Relaxed structures: Na2Li2IrO4

In Na2Li2IrO4, every Ir atom was replaced by Mo, Rh or Ta. Each began in the structure of Na2Li2IrO4, and the atoms and the lattice relaxed within its symmetry.

Na2Li2IrO4 (C2/m), spin-polarized, relaxed in PBEsol:
{"group": "C2/m", "cell": {"a": 10.481, "b": 3.199, "c": 7.596, "beta": 127.9}, "sites": [["Ir", "2a", 0, 0, 0], ["Li", "4i", 0.1585, 0.5, 0.3737], ["Na", "4i", 0.1698, 0, 0.7864], ["O", "4i", 0.0612, 0.5, 0.898], ["O", "4i", 0.2195, 0, 0.306]]}

Na2Li2RhO4 (C2/m), spin-polarized, relaxed in r2SCAN:
{"group": "C2/m", "cell": {"a": 10.561, "b": 3.134, "c": 7.621, "beta": 128.42}, "sites": [["Li", "4i", 0.1566, 0.5, 0.3726], ["Na", "4i", 0.1707, 0, 0.787], ["O", "4i", 0.0621, 0.5, 0.8946], ["O", "4i", 0.2194, 0, 0.3048], ["Rh", "2a", 0, 0, 0]]}

Na2Li2TaO4 (C2/m), relaxed in PBEsol:
{"group": "C2/m", "cell": {"a": 11.18, "b": 3.047, "c": 7.777, "beta": 127.39}, "sites": [["Li", "4i", 0.1429, 0.5, 0.3903], ["Na", "4i", 0.1745, 0, 0.7767], ["O", "4i", 0.0717, 0.5, 0.8978], ["O", "4i", 0.1936, 0, 0.2914], ["Ta", "2a", 0, 0, 0]]}
